Relaxed structures from a DFT study of Ru on Al's site in Al2O3 (R-3c)

They can include metastable forms and reference structures, such as a clean host or a free molecule. Learned potentials proposed many of the starting structures, and made any amorphous part.

A periodic cell (Al31O48Ru, charge -4, atomic moments summing to 1 μB), relaxed in r2SCAN:
80
Lattice="-4.7595 -8.2436 0 -9.5189 0 0 -4.7595 -2.7479 -8.6638" pbc="T T T"
Al -9.483 -8.153 -8.536
Al -14.209 -8.293 -8.432
Al -11.894 -4.133 -8.427
Al -7.12 -4.122 -8.338
O -8.448 -9.411 -7.681
O -11.116 -8.208 -7.688
O -13.495 -4.409 -7.656
O -13.307 -9.659 -7.568
O -15.84 -8.355 -7.609
O -13.517 -6.84 -7.606
O -8.755 -6.721 -7.629
O -6.178 -5.606 -7.64
O -10.981 -5.516 -7.617
O -8.919 -4.238 -7.644
O -11.171 -2.639 -7.584
Ru -5.274 -2.441 -7.408
Al -11.895 -6.887 -6.756
Al -7.097 -6.907 -6.762
O -6.893 -3.396 -6.739
Al -9.549 -2.737 -6.684
Al -16.719 -9.652 -6.259
Al -9.529 -5.494 -6.316
Al -14.242 -5.444 -6.277
Al -11.923 -9.724 -6.189
O -7.9 -8.112 -5.464
O -12.56 -5.608 -5.48
O -7.883 -5.602 -5.464
O -15.067 -9.695 -5.418
O -12.608 -8.145 -5.445
O -15.202 -6.882 -5.445
O -10.411 -6.866 -5.436
O -10.268 -4.036 -5.437
O -10.327 -9.663 -5.266
O -12.739 -2.713 -5.335
O -5.32 -4.222 -5.157
O -8.256 -2.648 -5.246
Al -7.073 -4.036 -4.898
Al -9.517 -8.235 -4.566
Al -11.895 -4.112 -4.594
Al -14.29 -8.23 -4.432
Al -4.728 -2.751 -4.237
Al -11.886 -6.86 -4.142
Al -7.13 -6.84 -4.124
Al -9.532 -2.72 -4.005
O -13.503 -6.877 -3.404
O -6.298 -8.228 -3.31
O -8.79 -6.973 -3.272
O -11.137 -5.388 -3.281
O -6.453 -5.387 -3.268
O -6.417 -2.835 -3.31
O -8.787 -1.245 -3.263
O -10.981 -8.191 -3.219
O -8.64 -4.131 -3.231
O -3.77 -4.085 -3.239
O -11.159 -2.87 -3.237
O -4.022 -1.249 -3.239
Al -4.739 -5.49 -2.569
Al -7.188 -1.354 -2.456
Al -9.504 -5.496 -2.42
Al -2.344 -1.343 -2.425
Al -7.119 -4.116 -2.064
Al -11.885 -4.091 -1.952
Al -9.497 -8.262 -1.946
O -5.47 -6.569 -1.28
O -5.453 -4.154 -1.169
O -10.429 -1.57 -1.196
O -7.844 -8.35 -1.08
O -12.587 -8.333 -1.065
O -10.203 -6.783 -1.085
O -12.756 -5.464 -1.144
O -8.036 -5.513 -1.102
O -10.231 -4.287 -1.106
O -7.843 -2.66 -1.145
O -3.109 -2.619 -1.087
O -5.697 -1.355 -1.114
Al -14.393 -8.237 -1.022
Al -4.764 -2.711 -0.289
Al -11.842 -6.814 -0.247
Al -7.032 -6.837 -0.223
Al -9.475 -2.841 -0.245
